Relaxed structures: YAgSnTe3

Films of YAgSnTe3 were cut with (001), (010), (100) or (110) faces. Each has the bulk's composition, and bare surfaces. Indices refer to the conventional cell of the ordered crystal (P21/m). The in-plane lattice was held at the bulk's, and all atoms relaxed.

The (001) surface of YAgSnTe3 (P21/m), 9.4 Å film, relaxed in HSE06:
12
Lattice="8.8854 0 0 0 4.3333 0 0 0 20.0185" pbc="T T F"
Te 6.159 1.083 6.364
Te 1.957 1.083 6.493
Y 4.116 3.25 7.06
Sn 8.771 3.25 7.556
Ag 5.899 1.083 9.132
Te 8.667 1.083 9.973
Te 4.142 3.25 10.046
Ag 6.909 3.25 10.886
Sn 4.037 1.083 12.462
Y 8.692 1.083 12.958
Te 1.967 3.25 13.525
Te 6.649 3.25 13.655

The (001) surface of YAgSnTe3 (P21/m), 9.4 Å film, relaxed in PBEsol:
12
Lattice="8.7492 0 0 0 4.2628 0 0 0 20.0185" pbc="T T F"
Te 6.184 1.066 6.435
Te 1.982 1.066 6.526
Y 4.098 3.197 7.11
Sn 8.612 3.197 7.559
Ag 5.8 1.066 9.165
Te 8.552 1.066 9.961
Te 4.06 3.197 10.057
Ag 6.813 3.197 10.854
Sn 4.001 1.066 12.46
Y 8.515 1.066 12.909
Te 1.881 3.197 13.492
Te 6.429 3.197 13.583

The (001) surface of YAgSnTe3 (P21/m), 9.4 Å film, relaxed in r2SCAN:
12
Lattice="8.7445 0 0 0 4.3204 0 0 0 20.0185" pbc="T T F"
Te 1.943 1.08 6.408
Te 6.152 1.08 6.37
Y 4.082 3.24 7.035
Sn 8.662 3.24 7.553
Ag 5.814 1.08 9.143
Te 8.579 1.08 10.006
Te 4.026 3.24 10.012
Ag 6.791 3.24 10.875
Sn 3.943 1.08 12.465
Y 8.523 1.08 12.984
Te 1.918 3.24 13.61
Te 6.454 3.24 13.649

The (010) surface of YAgSnTe3 (P21/m), 8.5 Å film, relaxed in HSE06:
24
Lattice="9.7618 0.05 0 -2.1909 8.6113 0 0 0 19.3935" pbc="T T F"
Te 5.067 3.711 5.898
Te 3.938 7.83 6.058
Te -0.355 2.171 6.159
Ag 6.672 8.156 6.547
Y 2.402 2.835 6.887
Sn 0.875 7.051 7.12
Sn 6.467 1.731 7.578
Y 4.979 5.866 8.092
Te 7.912 6.49 8.354
Ag 0.47 0.919 8.648
Te 3.4 0.837 8.817
Te 2.096 5.008 8.872
Te 5.475 3.654 10.521
Te 4.171 7.824 10.577
Ag 7.101 7.742 10.745
Te -0.341 2.171 11.04
Y 2.592 2.796 11.302
Sn 1.103 6.931 11.815
Sn 6.696 1.61 12.274
Y 5.169 5.826 12.506
Ag 0.899 0.505 12.847
Te 7.926 6.491 13.234
Te 3.633 0.832 13.335
Te 2.504 4.951 13.495

The (010) surface of YAgSnTe3 (P21/m), 8.5 Å film, relaxed in PBEsol:
24
Lattice="9.6632 -0.0016 0 -2.2112 8.4652 0 0 0 19.3935" pbc="T T F"
Te 5.047 3.642 5.97
Te 3.897 7.681 6.136
Te -0.392 2.177 6.295
Ag 6.564 8.007 6.761
Y 2.397 2.758 6.938
Sn 0.914 6.92 7.091
Sn 6.456 1.715 7.692
Y 4.938 5.733 8.165
Te 7.868 6.292 8.394
Ag 0.563 0.903 8.732
Te 3.399 0.781 8.864
Te 2.049 4.904 8.9
Te 5.403 3.56 10.494
Te 4.053 7.683 10.53
Ag 6.889 7.56 10.662
Te -0.416 2.172 11
Y 2.514 2.73 11.228
Sn 0.996 6.749 11.701
Sn 6.538 1.544 12.302
Y 5.055 5.706 12.455
Ag 0.888 0.456 12.633
Te 7.844 6.286 13.098
Te 3.555 0.782 13.257
Te 2.405 4.821 13.424

The (010) surface of YAgSnTe3 (P21/m), 8.5 Å film, relaxed in r2SCAN:
24
Lattice="10.0427 0.1152 0 -2.1957 8.4644 0 0 0 19.3935" pbc="T T F"
Te 5.303 3.671 5.918
Te -0.165 2.086 6.112
Te 4.331 7.839 6.1
Ag 7.04 8.018 6.681
Y 2.623 2.746 6.883
Sn 0.742 6.868 7.161
Sn 7.046 1.877 7.522
Y 5.215 5.812 8.112
Te 8.229 6.284 8.46
Ag 0.584 0.898 8.685
Te 2.282 4.953 8.823
Te 3.434 0.741 8.876
Te 4.413 7.839 10.518
Te 5.565 3.626 10.571
Ag 7.263 7.682 10.708
Te -0.382 2.296 10.934
Y 2.632 2.768 11.281
Sn 0.801 6.703 11.872
Sn 7.105 1.711 12.232
Y 5.224 5.834 12.511
Ag 0.807 0.561 12.713
Te 3.516 0.74 13.294
Te 8.012 6.494 13.281
Te 2.544 4.909 13.475

The (100) surface of YAgSnTe3 (P21/m), 8.5 Å film, relaxed in HSE06:
12
Lattice="4.3333 0 0 0 9.7626 0 0 0 20.1758" pbc="T T F"
Te 3.25 3.029 5.672
Sn 1.083 1.906 7.375
Y 3.25 5.191 7.697
Te 3.25 8.077 7.814
Ag 1.083 7.092 9.292
Te 1.083 4.14 9.388
Te 3.25 1.157 10.788
Ag 3.25 7.968 10.884
Te 1.083 6.983 12.362
Y 1.083 0.106 12.479
Sn 3.25 3.391 12.801
Te 1.083 2.269 14.504

The (100) surface of YAgSnTe3 (P21/m), 8.5 Å film, relaxed in PBEsol:
12
Lattice="4.2628 0 0 0 9.6632 0 0 0 20.1758" pbc="T T F"
Te 3.197 2.875 5.892
Sn 1.066 1.795 7.65
Y 3.197 5.113 7.81
Te 3.197 8.009 7.844
Ag 1.066 6.992 9.32
Te 1.066 4.134 9.573
Te 3.197 1.109 10.603
Ag 3.197 7.915 10.856
Te 1.066 6.898 12.332
Y 1.066 0.131 12.365
Sn 3.197 3.449 12.526
Te 1.066 2.369 14.284

The (100) surface of YAgSnTe3 (P21/m), 8.5 Å film, relaxed in r2SCAN:
12
Lattice="4.3204 0 0 0 10.0427 0 0 0 20.1758" pbc="T T F"
Te 3.24 3.206 5.721
Sn 1.08 2.086 7.435
Y 3.24 5.365 7.761
Te 3.24 8.257 7.806
Ag 1.08 7.289 9.322
Te 1.08 4.311 9.468
Te 3.24 1.139 10.708
Ag 3.24 8.203 10.854
Y 1.08 0.084 12.415
Te 1.08 7.235 12.37
Sn 3.24 3.363 12.741
Te 1.08 2.244 14.455

The (110) surface of YAgSnTe3 (P21/m), 7.6 Å film, relaxed in HSE06:
24
Lattice="9.7619 0.0444 0 -2.1911 9.6404 0 0 0 20.1594" pbc="T T F"
Te 4.028 8.54 6.643
Sn 0.989 7.317 6.946
Ag 6.806 8.485 7.013
Te 2.277 4.761 7.13
Te 9.362 1.487 7.756
Y 4.948 5.951 7.892
Te 7.976 6.23 7.992
Te 5.296 2.871 8.437
Y 2.299 2.191 8.815
Sn 6.93 0.39 9.108
Te 1.213 9.014 9.428
Ag -1.618 8.945 9.518
Ag 6.981 6.475 10.641
Te 4.15 6.405 10.731
Sn 0.624 5.389 11.052
Y 5.255 3.588 11.345
Te 2.258 2.908 11.723
Te 7.149 9.233 12.167
Y 0.415 9.468 12.267
Te 7.954 4.336 12.404
Te 5.277 1.018 13.03
Ag -1.443 6.934 13.146
Sn 4.374 8.103 13.214
Te 1.335 6.88 13.517

The (110) surface of YAgSnTe3 (P21/m), 7.6 Å film, relaxed in PBEsol:
24
Lattice="9.6632 -0.0015 0 -2.2112 9.4779 0 0 0 20.1594" pbc="T T F"
Te 3.944 8.383 6.716
Sn 1.004 7.191 6.975
Te 2.21 4.607 7.18
Ag 6.644 8.314 7.261
Te 9.199 1.454 7.945
Y 4.89 5.782 7.879
Te 7.901 6.061 7.999
Te 5.221 2.738 8.411
Y 2.258 2.104 8.894
Sn 6.793 0.275 9.295
Te 1.198 8.794 9.493
Ag -1.592 8.798 9.602
Ag 6.833 6.32 10.557
Te 4.043 6.325 10.667
Sn 0.659 5.366 10.864
Y 5.195 3.537 11.266
Te 2.232 2.903 11.749
Te 7.916 4.185 12.214
Te 7.004 9.056 12.161
Y 0.351 9.337 12.28
Ag -1.403 6.805 12.898
Te 5.243 1.033 12.98
Sn 4.238 7.928 13.185
Te 1.297 6.735 13.444

The (110) surface of YAgSnTe3 (P21/m), 7.6 Å film, relaxed in r2SCAN:
24
Lattice="10.0427 0.1029 0 -2.1957 9.5031 0 0 0 20.1594" pbc="T T F"
Te 4.263 8.583 6.694
Sn 0.756 7.195 6.93
Te 2.363 4.816 7.184
Ag 6.993 8.472 7.165
Te 9.671 1.638 7.836
Y 5.085 5.98 7.911
Te 8.185 6.152 7.962
Te 5.389 2.893 8.391
Y 2.369 2.22 8.833
Sn 7.208 0.558 9.131
Te 1.215 8.86 9.368
Ag -1.604 8.846 9.555
Ag 7.215 6.408 10.605
Te 4.395 6.394 10.792
Sn 0.598 5.193 11.028
Y 5.437 3.53 11.327
Te 2.418 2.858 11.768
Te 7.468 9.205 12.198
Y 0.526 9.274 12.249
Te 8.178 4.215 12.323
Te 5.443 0.934 12.976
Ag -1.382 6.782 12.994
Sn 4.855 8.059 13.23
Te 1.348 6.67 13.466
